Lu5Se4S (I4/mmm)

This crystal was built from La5Se4S (I4/mmm) by replacing La by Lu.

How was it computed?
Our DFT code relaxed the cell in r2SCAN, with our DFT code's soft PAW datasets, plane waves to 500 eV, Gaussian smearing of 0.1 eV. A copy was also relaxed with PBEsol (our DFT code) and the machine-learned potential PET-OMAD-S.

Computing times, on virtual CPUs of a shared AMD EPYC server
Method | k-points | One run
r2SCAN (our DFT code) | 7×7×7 | 83 s on 1 CPU
r2SCAN (VASP) | 7×7×7 | not given
PBEsol (our DFT code) | 7×7×7 | 59 s on 2 CPUs
r2SCAN+D4+SOC (our DFT code) | 7×7×7 | 83 s on 4 CPUs
OFR2 (VASP) | 7×7×7 | not given
HSE06 (our DFT code) | 7×7×7 | 54 s on 16 CPUs
PET-OMAD-S | n/a | under 1 s on 1 CPU
One run is the wall time to compute the 10-atom cell from scratch, at fixed geometry with those k-points, plus any analysis of its bands, orbitals and charges, which differs between methods.

The formation energy's elemental references include the S8 molecule. The density of states is a broadened average over interpolated bands, and can be 20% or more from the value at the Fermi level itself.

Where are the atoms?
data_Lu5Se4S
_symmetry_space_group_name_H-M 'I4/mmm'
_symmetry_Int_Tables_number 139
_cell_length_a 3.885
_cell_length_b 3.885
_cell_length_c 28.722
_cell_angle_alpha 90
_cell_angle_beta 90
_cell_angle_gamma 90
loop_
_atom_site_label
_atom_site_fract_x
_atom_site_fract_y
_atom_site_fract_z
S1 0 0 0.5
Se1 0 0 0.1015
Se2 0 0 0.3088
Lu1 0 0 0
Lu2 0 0 0.2106
Lu3 0 0 0.4107

What does the calculation predict?
Property | Method and value
Formation energy (eV/atom) | r2SCAN gives −1.839, PBEsol gives −1.685, PET-OMAD-S gives −1.587
Volume per atom (Å³) | r2SCAN gives 21.67, PBEsol gives 20.92, PET-OMAD-S gives 21.30
Bulk modulus (GPa) | PET-OMAD-S gives 71
Density of states at E_F (states/eV per atom) | r2SCAN gives 0.35, PBEsol gives 0.40

It has no band gap in r2SCAN, and the states at the Fermi level are mainly Lu d. It has none in HSE06 either.

What is known of its stability?
At 0 K, PET-OMAD-S finds a vibration that is very soft or unstable.